Relaxed structures: WVS4

In WVS4, every S atom was replaced by O or Se. Each began in the structure of WVS4, and the atoms and the lattice relaxed within its symmetry.

WVSe4 (P-6m2), held on the lattice of WVS4, spin-polarized, relaxed in PBE+D3(BJ) (VASP):
{"group": "P-6m2", "cell": {"a": 3.147, "c": 11.855}, "sites": [["Se", "2g", 0, 0, 0.3551], ["Se", "2h", "1/3", "2/3", 0.1349], ["V", "1a", 0, 0, 0], ["W", "1d", "1/3", "2/3", 0.5]]}
